Trigonal MgGeZn4O6 from first principles

This crystal was derived from MgCdZn4O6 (P3; itself made from ZnO by substitution) by replacing Cd by Ge.

Structure relaxed by PBEsol in the program VASP. Also run on that structure: the hybrid HSE06 (VASP) and r2SCAN (VASP). Relaxed separately: the machine-learned potential SevenNet-l3i5.

Computing times, on virtual CPUs of a shared Intel Xeon server
Method | k-points | One run
PBEsol (VASP) | 6×6×6 | 4.2 min on 1 CPU
r2SCAN (VASP) | 6×6×6 | 8.9 min on 2 CPUs
HSE06 (VASP) | 6×6×6 | 30 min on 16 CPUs
SevenNet-l3i5 | n/a | 1.1 s on 1 CPU
One run is the wall time to compute the 12-atom cell from scratch, at fixed geometry with those k-points, plus any analysis of its bands, orbitals and charges, which differs between methods. HSE06 (VASP) takes its exact exchange from every second k-point along each axis.

Property | Method and value
Band gap (eV) | PBEsol gives 1.64, HSE06 gives 2.75, r2SCAN gives 2.07
Formation energy (eV/atom) | PBEsol gives −1.590
Volume per atom (Å³) | PBEsol gives 12.55, SevenNet-l3i5 gives 13.19
Bulk modulus (GPa) | SevenNet-l3i5 gives 93
Harmonic-mean electron mass (m_e) | PBEsol gives 0.553, r2SCAN gives 0.569

In PBEsol the gap is indirect; the valence edge is mainly O p and Ge s; the conduction edge is mainly O p, Zn s and O s.

At 0 K, SevenNet-l3i5 finds no imaginary vibration in a supercell of 24 atoms.

The crystal is trigonal, P3 (No. 143), with a = 5.670 Å, c = 5.409 Å. Its sites are O 3d (0.3062, 0.3322, 0.864), 1a (0, 0, 0.364), 1b (1/3, 2/3, 0.364), 1c (2/3, 1/3, 0.559); Mg 1a (0, 0, 0.999); Zn 3d (0.3201, 0.3334, 0.493), 1b (1/3, 2/3, 0.997); Ge 1c (2/3, 1/3, 0.929). Mg has 4 O at 1.96 to 1.97 Å; Zn has 4 O at 1.96 to 2.01 Å; Ge has 4 O at 2.00 to 2.07 Å.